Relaxed structures: Hf2N

Biaxial strain was applied to Hf2N in the (001) plane. Positive strain is tensile. The atoms and the rest of the lattice relaxed, so that the only stress is the imposed one.

Hf2N (P42/mnm), -1% biaxial strain in the (001) plane, relaxed in PBEsol (VASP):
{"group": "P4_2/mnm", "cell": {"a": 5.235, "c": 3.239}, "sites": [["Hf", "4f", 0.2049, 0.7951, 0.5], ["N", "2a", 0, 0, 0]]}

Hf2N (P42/mnm), +1% biaxial strain in the (001) plane, relaxed in PBEsol (VASP):
{"group": "P4_2/mnm", "cell": {"a": 5.34, "c": 3.205}, "sites": [["Hf", "4f", 0.2041, 0.7959, 0.5], ["N", "2a", 0, 0, 0]]}

Hf2N (P42/mnm), +2% biaxial strain in the (001) plane, relaxed in PBEsol (VASP):
{"group": "P4_2/mnm", "cell": {"a": 5.393, "c": 3.19}, "sites": [["Hf", "4f", 0.2035, 0.7965, 0.5], ["N", "2a", 0, 0, 0]]}

Hf2N (P42/mnm), +2% biaxial strain in the (001) plane, other dimensions held, relaxed in PBEsol (VASP):
{"group": "P4_2/mnm", "cell": {"a": 5.393, "c": 3.222}, "sites": [["Hf", "4f", 0.2034, 0.7966, 0.5], ["N", "2a", 0, 0, 0]]}
